Relaxed structures: MgZn5O6

Biaxial strain was applied to MgZn5O6 in the (0001) plane. Positive strain is tensile. The atoms and the rest of the lattice relaxed, so that the only stress is the imposed one.

MgZn5O6 (P3m1), -1% biaxial strain in the (0001) plane, relaxed in PBEsol (VASP):
{"group": "P3m1", "cell": {"a": 3.214, "c": 15.751}, "sites": [["Mg", "1a", 0, 0, 0.1656], ["O", "1a", 0, 0, 0.2911], ["O", "1a", 0, 0, 0.6261], ["O", "1a", 0, 0, 0.9601], ["O", "1c", "2/3", "1/3", 0.127], ["O", "1c", "2/3", "1/3", 0.4591], ["O", "1c", "2/3", "1/3", 0.7931], ["Zn", "1a", 0, 0, 0.5006], ["Zn", "1a", 0, 0, 0.8346], ["Zn", "1c", "2/3", "1/3", 0.0019], ["Zn", "1c", "2/3", "1/3", 0.3337], ["Zn", "1c", "2/3", "1/3", 0.6677]]}

MgZn5O6 (P3m1), +1% biaxial strain in the (0001) plane, relaxed in PBEsol (VASP):
{"group": "P3m1", "cell": {"a": 3.279, "c": 15.427}, "sites": [["Mg", "1a", 0, 0, 0.164], ["O", "1a", 0, 0, 0.2929], ["O", "1a", 0, 0, 0.6279], ["O", "1a", 0, 0, 0.9619], ["O", "1c", "2/3", "1/3", 0.1285], ["O", "1c", "2/3", "1/3", 0.4609], ["O", "1c", "2/3", "1/3", 0.7949], ["Zn", "1a", 0, 0, 0.4989], ["Zn", "1a", 0, 0, 0.8328], ["Zn", "1c", "2/3", "1/3", 0], ["Zn", "1c", "2/3", "1/3", 0.332], ["Zn", "1c", "2/3", "1/3", 0.6659]]}

MgZn5O6 (P3m1), +2% biaxial strain in the (0001) plane, relaxed in PBEsol (VASP):
{"group": "P3m1", "cell": {"a": 3.312, "c": 15.251}, "sites": [["Mg", "1a", 0, 0, 0.163], ["O", "1a", 0, 0, 0.2937], ["O", "1a", 0, 0, 0.6289], ["O", "1a", 0, 0, 0.963], ["O", "1c", "2/3", "1/3", 0.1293], ["O", "1c", "2/3", "1/3", 0.4618], ["O", "1c", "2/3", "1/3", 0.796], ["Zn", "1a", 0, 0, 0.4979], ["Zn", "1a", 0, 0, 0.832], ["Zn", "1c", "2/3", "1/3", 0.331], ["Zn", "1c", "2/3", "1/3", 0.665], ["Zn", "1c", "2/3", "1/3", 0.9991]]}

MgZn5O6 (P3m1), +2% biaxial strain in the (0001) plane, other dimensions held, relaxed in PBEsol (VASP):
{"group": "P3m1", "cell": {"a": 3.312, "c": 15.591}, "sites": [["Mg", "1a", 0, 0, 0.164], ["O", "1a", 0, 0, 0.2929], ["O", "1a", 0, 0, 0.6279], ["O", "1a", 0, 0, 0.9617], ["O", "1c", "2/3", "1/3", 0.1281], ["O", "1c", "2/3", "1/3", 0.4609], ["O", "1c", "2/3", "1/3", 0.7948], ["Zn", "1a", 0, 0, 0.4991], ["Zn", "1a", 0, 0, 0.8329], ["Zn", "1c", "2/3", "1/3", 0.3323], ["Zn", "1c", "2/3", "1/3", 0.666], ["Zn", "1c", "2/3", "1/3", 0]]}
